Relaxed structures: CsCaBr3

In CsCaBr3, one Cs atom in 6 was replaced by Rb, Ba or Tl. All runs used one cell of 30 atoms, in which the atoms and the lattice relaxed.

CsCaBr3 (Cmcm), relaxed in r2SCAN+D3(BJ)-ATM:
{"group": "Cmcm", "cell": {"a": 4.311, "b": 14.696, "c": 11.18}, "sites": [["Br", "4c", 0, 0.047, 0.75], ["Br", "8f", 0, 0.3699, 0.5405], ["Ca", "4a", 0, 0, 0], ["Cs", "4c", 0, 0.2536, 0.25]]}

Rb substituting for Cs in CsCaBr3 (Cmcm), 1 in 6, relaxed in r2SCAN:
{"group": "Amm2", "cell": {"a": 11.152, "b": 13.01, "c": 14.83}, "sites": [["Br", "2a", 0, 0, 0.284], ["Br", "2b", 0.5, 0, 0.3834], ["Br", "4c", 0.2084, 0, 0.9615], ["Br", "4c", 0.288, 0, 0.7032], ["Br", "4d", 0, 0.1637, 0.78], ["Br", "4e", 0.5, 0.167, 0.8813], ["Br", "8f", 0.2042, 0.1659, 0.4632], ["Br", "8f", 0.2918, 0.166, 0.2053], ["Ca", "4c", 0.2492, 0, 0.3348], ["Ca", "8f", 0.2489, 0.1671, 0.833], ["Cs", "2b", 0.5, 0, 0.079], ["Cs", "4d", 0, 0.1656, 0.0878], ["Cs", "4e", 0.5, 0.1667, 0.5797], ["Rb", "2a", 0, 0, 0.5905]]}

Rb substituting for Cs in CsCaBr3 (Cmcm), 1 in 6, relaxed in PBEsol:
{"group": "Amm2", "cell": {"a": 11.014, "b": 12.862, "c": 14.577}, "sites": [["Br", "2a", 0, 0, 0.2828], ["Br", "2b", 0.5, 0, 0.3845], ["Br", "4c", 0.2082, 0, 0.9627], ["Br", "4c", 0.2889, 0, 0.7025], ["Br", "4d", 0, 0.1635, 0.7789], ["Br", "4e", 0.5, 0.1671, 0.8828], ["Br", "8f", 0.2043, 0.166, 0.464], ["Br", "8f", 0.292, 0.1661, 0.2042], ["Ca", "4c", 0.2493, 0, 0.3346], ["Ca", "8f", 0.249, 0.1671, 0.8331], ["Cs", "2b", 0.5, 0, 0.079], ["Cs", "4d", 0, 0.1658, 0.0879], ["Cs", "4e", 0.5, 0.1667, 0.5797], ["Rb", "2a", 0, 0, 0.5904]]}

Rb substituting for Cs in CsCaBr3 (Cmcm), 1 in 6, relaxed in HSE06:
{"group": "Amm2", "cell": {"a": 11.112, "b": 13.119, "c": 15.121}, "sites": [["Br", "2a", 0, 0, 0.2797], ["Br", "2b", 0.5, 0, 0.3874], ["Br", "4c", 0.2058, 0, 0.9587], ["Br", "4c", 0.2911, 0, 0.7062], ["Br", "4d", 0, 0.1637, 0.7762], ["Br", "4e", 0.5, 0.167, 0.8857], ["Br", "8f", 0.2023, 0.1661, 0.4602], ["Br", "8f", 0.2941, 0.1661, 0.2081], ["Ca", "4c", 0.2491, 0, 0.3346], ["Ca", "8f", 0.249, 0.167, 0.833], ["Cs", "2b", 0.5, 0, 0.0778], ["Cs", "4d", 0, 0.1661, 0.0889], ["Cs", "4e", 0.5, 0.1667, 0.5784], ["Rb", "2a", 0, 0, 0.5925]]}

Ba substituting for Cs in CsCaBr3 (Cmcm), 1 in 6, relaxed in r2SCAN:
{"group": "Amm2", "cell": {"a": 11.132, "b": 13.104, "c": 14.569}, "sites": [["Ba", "2a", 0, 0, 0.5875], ["Br", "2a", 0, 0, 0.2908], ["Br", "2b", 0.5, 0, 0.3883], ["Br", "4c", 0.2083, 0, 0.9598], ["Br", "4c", 0.278, 0, 0.6972], ["Br", "4d", 0, 0.1584, 0.7699], ["Br", "4e", 0.5, 0.1672, 0.8785], ["Br", "8f", 0.194, 0.1637, 0.468], ["Br", "8f", 0.2912, 0.1648, 0.2058], ["Ca", "4c", 0.2503, 0, 0.3367], ["Ca", "8f", 0.2478, 0.1684, 0.8329], ["Cs", "2b", 0.5, 0, 0.0793], ["Cs", "4d", 0, 0.1578, 0.089], ["Cs", "4e", 0.5, 0.1685, 0.5827]]}

Ba substituting for Cs in CsCaBr3 (Cmcm), 1 in 6, relaxed in PBEsol:
{"group": "Amm2", "cell": {"a": 11.006, "b": 12.943, "c": 14.264}, "sites": [["Ba", "2a", 0, 0, 0.5859], ["Br", "2a", 0, 0, 0.2911], ["Br", "2b", 0.5, 0, 0.3891], ["Br", "4c", 0.2086, 0, 0.9618], ["Br", "4c", 0.2771, 0, 0.6957], ["Br", "4d", 0, 0.1572, 0.7682], ["Br", "4e", 0.5, 0.167, 0.8791], ["Br", "8f", 0.1933, 0.1638, 0.4694], ["Br", "8f", 0.2912, 0.1648, 0.2043], ["Ca", "4c", 0.2505, 0, 0.3368], ["Ca", "8f", 0.2475, 0.1684, 0.833], ["Cs", "2b", 0.5, 0, 0.0795], ["Cs", "4d", 0, 0.1578, 0.0893], ["Cs", "4e", 0.5, 0.1685, 0.5829]]}

Ba substituting for Cs in CsCaBr3 (Cmcm), 1 in 6, relaxed in HSE06:
{"group": "Amm2", "cell": {"a": 11.065, "b": 13.123, "c": 14.942}, "sites": [["Ba", "2a", 0, 0, 0.5919], ["Br", "2a", 0, 0, 0.2816], ["Br", "2b", 0.5, 0, 0.3916], ["Br", "4c", 0.2062, 0, 0.957], ["Br", "4c", 0.2802, 0, 0.7001], ["Br", "4d", 0, 0.1589, 0.7699], ["Br", "4e", 0.5, 0.1669, 0.8837], ["Br", "8f", 0.1929, 0.1629, 0.4636], ["Br", "8f", 0.2946, 0.1655, 0.2082], ["Ca", "4c", 0.2483, 0, 0.3365], ["Ca", "8f", 0.2471, 0.1691, 0.8336], ["Cs", "2b", 0.5, 0, 0.0786], ["Cs", "4d", 0, 0.1617, 0.0894], ["Cs", "4e", 0.5, 0.168, 0.5808]]}

Tl substituting for Cs in CsCaBr3 (Cmcm), 1 in 6, relaxed in r2SCAN:
{"group": "Amm2", "cell": {"a": 11.169, "b": 12.975, "c": 14.819}, "sites": [["Br", "2a", 0, 0, 0.2803], ["Br", "2b", 0.5, 0, 0.3811], ["Br", "4c", 0.2084, 0, 0.9608], ["Br", "4c", 0.2842, 0, 0.7015], ["Br", "4d", 0, 0.1617, 0.7794], ["Br", "4e", 0.5, 0.1648, 0.8802], ["Br", "8f", 0.2052, 0.1669, 0.4626], ["Br", "8f", 0.2912, 0.1664, 0.2047], ["Ca", "4c", 0.2471, 0, 0.3353], ["Ca", "8f", 0.2502, 0.1676, 0.8331], ["Cs", "2b", 0.5, 0, 0.0804], ["Cs", "4d", 0, 0.1682, 0.0859], ["Cs", "4e", 0.5, 0.1666, 0.578], ["Tl", "2a", 0, 0, 0.6144]]}

Tl substituting for Cs in CsCaBr3 (Cmcm), 1 in 6, relaxed in PBEsol:
{"group": "Amm2", "cell": {"a": 11.021, "b": 12.825, "c": 14.568}, "sites": [["Br", "2a", 0, 0, 0.2784], ["Br", "2b", 0.5, 0, 0.3823], ["Br", "4c", 0.2077, 0, 0.9618], ["Br", "4c", 0.2836, 0, 0.7003], ["Br", "4d", 0, 0.1615, 0.778], ["Br", "4e", 0.5, 0.1643, 0.8819], ["Br", "8f", 0.2047, 0.1669, 0.4636], ["Br", "8f", 0.2918, 0.1665, 0.2039], ["Ca", "4c", 0.247, 0, 0.3353], ["Ca", "8f", 0.2502, 0.1676, 0.8331], ["Cs", "2b", 0.5, 0, 0.0806], ["Cs", "4d", 0, 0.1685, 0.0859], ["Cs", "4e", 0.5, 0.1665, 0.5778], ["Tl", "2a", 0, 0, 0.6143]]}

Tl substituting for Cs in CsCaBr3 (Cmcm), 1 in 6, relaxed in r2SCAN+D3(BJ)-ATM:
{"group": "Amm2", "cell": {"a": 11.147, "b": 12.894, "c": 14.6}, "sites": [["Br", "2a", 0, 0, 0.2826], ["Br", "2b", 0.5, 0, 0.3805], ["Br", "4c", 0.2093, 0, 0.9626], ["Br", "4c", 0.2834, 0, 0.6997], ["Br", "4d", 0, 0.1612, 0.7798], ["Br", "4e", 0.5, 0.1653, 0.8786], ["Br", "8f", 0.2049, 0.1667, 0.4648], ["Br", "8f", 0.2905, 0.1661, 0.2033], ["Ca", "4c", 0.2473, 0, 0.3357], ["Ca", "8f", 0.2497, 0.1676, 0.833], ["Cs", "2b", 0.5, 0, 0.0807], ["Cs", "4d", 0, 0.1672, 0.0858], ["Cs", "4e", 0.5, 0.1667, 0.5794], ["Tl", "2a", 0, 0, 0.6086]]}

Tl substituting for Cs in CsCaBr3 (Cmcm), 1 in 6, relaxed in HSE06:
{"group": "Amm2", "cell": {"a": 11.139, "b": 13.085, "c": 15.156}, "sites": [["Br", "2a", 0, 0, 0.2754], ["Br", "2b", 0.5, 0, 0.3845], ["Br", "4c", 0.2058, 0, 0.9576], ["Br", "4c", 0.2871, 0, 0.7048], ["Br", "4d", 0, 0.163, 0.7771], ["Br", "4e", 0.5, 0.164, 0.885], ["Br", "8f", 0.2047, 0.1675, 0.4586], ["Br", "8f", 0.2936, 0.1668, 0.2074], ["Ca", "4c", 0.2469, 0, 0.3347], ["Ca", "8f", 0.2512, 0.1676, 0.8331], ["Cs", "2b", 0.5, 0, 0.0796], ["Cs", "4d", 0, 0.1693, 0.0863], ["Cs", "4e", 0.5, 0.1666, 0.5756], ["Tl", "2a", 0, 0, 0.6218]]}
